Relaxed structures: Sr2Pt3GaSi4

One point defect at a time was put into Sr2Pt3GaSi4: Ga-on-Si antisite (site 2 of 3); Si vacancy (site 3 of 3); Ga-on-Si antisite (site 3 of 3). The perfect cell has 30 atoms. Its lattice was held, and the atoms relaxed.

Sr2Pt3GaSi4 (P-4m2), relaxed in r2SCAN (VASP):
{"group": "P-4m2", "cell": {"a": 4.265, "c": 10.172}, "sites": [["Ga", "1b", 0.5, 0.5, 0], ["Pt", "1a", 0, 0, 0], ["Pt", "2g", 0, 0.5, 0.3814], ["Si", "1c", 0.5, 0.5, 0.5], ["Si", "1d", 0, 0, 0.5], ["Si", "2g", 0, 0.5, 0.1388], ["Sr", "2g", 0, 0.5, 0.7472]]}

Sr2Pt3GaSi4 (P-4m2), relaxed in PBEsol (VASP):
{"group": "P-4m2", "cell": {"a": 4.238, "c": 10.118}, "sites": [["Ga", "1b", 0.5, 0.5, 0], ["Pt", "1a", 0, 0, 0], ["Pt", "2g", 0, 0.5, 0.3807], ["Si", "1c", 0.5, 0.5, 0.5], ["Si", "1d", 0, 0, 0.5], ["Si", "2g", 0, 0.5, 0.1395], ["Sr", "2g", 0, 0.5, 0.7473]]}

A neutral Ga-on-Si antisite (site 2 of 3) in Sr2Pt3GaSi4 (P-4m2), 30-atom cell, relaxed in r2SCAN (VASP):
{"group": "C222", "cell": {"a": 6.031, "b": 18.094, "c": 10.172}, "sites": [["Ga", "2b", 0, 0.5, 0], ["Ga", "2d", 0, 0, 0.5], ["Ga", "4g", 0, 0.1667, 0], ["Pt", "2a", 0, 0, 0], ["Pt", "4g", 0, 0.3336, 0], ["Pt", "4k", 0.25, 0.25, 0.3799], ["Pt", "8l", 0.2423, 0.4142, 0.6221], ["Si", "2c", 0, 0.5, 0.5], ["Si", "4h", 0, 0.1662, 0.5], ["Si", "4h", 0, 0.3312, 0.5], ["Si", "4k", 0.25, 0.25, 0.1381], ["Si", "8l", 0.2496, 0.4166, 0.8621], ["Sr", "4k", 0.25, 0.25, 0.7488], ["Sr", "8l", 0.249, 0.0834, 0.2518]]}

A neutral Ga-on-Si antisite (site 2 of 3) in Sr2Pt3GaSi4 (P-4m2), 30-atom cell, relaxed in PBEsol (VASP):
{"group": "C222", "cell": {"a": 5.994, "b": 17.982, "c": 10.118}, "sites": [["Ga", "2b", 0, 0.5, 0], ["Ga", "2d", 0, 0, 0.5], ["Ga", "4g", 0, 0.1668, 0], ["Pt", "2a", 0, 0, 0], ["Pt", "4g", 0, 0.3335, 0], ["Pt", "4k", 0.25, 0.25, 0.3793], ["Pt", "8l", 0.2422, 0.4142, 0.6227], ["Si", "2c", 0, 0.5, 0.5], ["Si", "4h", 0, 0.1661, 0.5], ["Si", "4h", 0, 0.3312, 0.5], ["Si", "4k", 0.25, 0.25, 0.1388], ["Si", "8l", 0.2496, 0.4166, 0.8616], ["Sr", "4k", 0.25, 0.25, 0.7488], ["Sr", "8l", 0.2489, 0.0834, 0.2517]]}

A neutral Si vacancy (site 3 of 3) in Sr2Pt3GaSi4 (P-4m2), 30-atom cell, relaxed in r2SCAN (VASP):
29
Lattice="4.2649 4.2649 0 -4.2649 8.5298 0 0 0 10.1721" pbc="T T T"
Ga -2.132 6.397 0.019
Pt 0 8.53 0.028
Pt -0.031 4.301 0.097
Pt -4.234 8.494 0.097
Si 2.132 4.265 1.348
Si 2.1 8.502 1.405
Si -2.1 8.558 1.405
Sr -0.011 6.406 2.529
Sr 0.011 10.654 2.529
Sr 0 2.132 2.644
Pt 2.132 4.265 3.812
Pt -2.115 8.514 3.894
Pt 2.115 8.546 3.894
Si 0.016 4.381 5.058
Si -2.132 6.397 5.136
Si 2.022 6.381 5.06
Si 0 8.53 5.142
Si -2.022 10.679 5.06
Si -0.016 12.679 5.058
Pt 0 2.132 5.956
Pt -0.007 6.415 6.388
Pt 0.007 10.645 6.388
Sr -2.052 4.235 7.629
Sr 2.132 4.265 7.603
Sr -2.213 8.559 7.629
Si 0.108 6.433 8.877
Si -0.108 10.626 8.877
Ga 1.695 2.144 10.049
Ga 2.57 6.385 10.049

A neutral Si vacancy (site 3 of 3) in Sr2Pt3GaSi4 (P-4m2), 30-atom cell, relaxed in PBEsol (VASP):
29
Lattice="4.2383 4.2383 0 -4.2383 8.4767 0 0 0 10.1182" pbc="T T T"
Ga -2.119 6.358 0.016
Pt 0 8.477 0.033
Pt -0.028 4.29 0.094
Pt -4.211 8.425 0.094
Si 2.119 4.238 1.345
Si 2.083 8.441 1.402
Si -2.083 8.512 1.402
Sr -0.01 6.363 2.522
Sr 0.01 10.59 2.522
Sr 0 2.119 2.63
Pt 2.119 4.238 3.792
Pt -2.106 8.465 3.864
Pt 2.106 8.488 3.864
Si 0.012 4.334 5.037
Si 2.031 6.344 5.037
Si -2.031 10.609 5.037
Si -0.012 12.619 5.037
Si -2.119 6.358 5.104
Si 0 8.477 5.111
Pt 0 2.119 5.992
Pt -0.002 6.374 6.356
Pt 0.002 10.58 6.356
Sr -2.046 4.227 7.588
Sr 2.119 4.238 7.555
Sr -2.193 8.488 7.588
Si 0.133 6.394 8.834
Si -0.133 10.559 8.834
Ga 1.623 2.131 9.952
Ga 2.615 6.346 9.952

A neutral Ga-on-Si antisite (site 3 of 3) in Sr2Pt3GaSi4 (P-4m2), 30-atom cell, relaxed in r2SCAN (VASP):
30
Lattice="4.2649 4.2649 0 -4.2649 8.5298 0 0 0 10.1721" pbc="T T T"
Ga 2.028 6.433 0.003
Ga -2.028 10.626 0.003
Pt -0.003 4.52 0.079
Pt 0.003 12.54 0.079
Si -2.13 4.261 1.42
Si 2.132 4.265 1.387
Si -2.135 8.534 1.42
Sr 0 2.132 2.517
Sr -0.007 6.427 2.611
Sr 0.007 10.633 2.611
Pt 2.132 4.265 3.845
Pt -2.124 4.262 3.888
Pt -2.141 8.533 3.888
Si 2.145 2.151 5.074
Si 4.242 4.247 5.073
Si 0.023 4.282 5.073
Si -2.132 6.397 5.091
Si 2.12 6.379 5.074
Si 0 8.53 5.09
Pt 0 2.132 6.22
Pt 0.002 6.403 6.285
Pt -0.002 10.657 6.285
Sr -2.095 4.249 7.584
Sr 2.132 4.265 7.631
Sr -2.169 8.545 7.584
Si -0.038 6.471 8.709
Si 0.038 10.589 8.709
Ga 0 2.132 8.862
Ga -2.132 6.397 10.161
Pt 0 8.53 10.152

A neutral Ga-on-Si antisite (site 3 of 3) in Sr2Pt3GaSi4 (P-4m2), 30-atom cell, relaxed in PBEsol (VASP):
30
Lattice="4.2383 4.2383 0 -4.2383 8.4767 0 0 0 10.1182" pbc="T T T"
Ga 2.027 6.389 0.006
Ga -2.027 10.564 0.006
Pt -0.005 4.467 0.072
Pt 0.005 12.486 0.072
Si 2.119 4.238 1.389
Si -2.117 8.481 1.42
Si 2.117 8.473 1.42
Sr 0 2.119 2.504
Sr -0.005 6.383 2.594
Sr 0.005 10.571 2.594
Pt 2.119 4.238 3.823
Pt -2.111 4.235 3.858
Pt -2.128 8.48 3.858
Si 2.125 2.133 5.047
Si 0.018 4.249 5.047
Si 4.22 4.227 5.047
Si 2.113 6.343 5.047
Si -2.119 6.358 5.06
Si 0 8.477 5.058
Pt 0 2.119 6.208
Pt 0.003 6.362 6.254
Pt -0.003 10.591 6.254
Sr -2.087 4.227 7.545
Sr -2.151 8.488 7.545
Sr 2.119 4.238 7.586
Si -0.033 6.426 8.66
Si 0.033 10.528 8.66
Ga 0 2.119 8.804
Ga -2.119 6.358 10.11
Pt 0 8.477 10.104
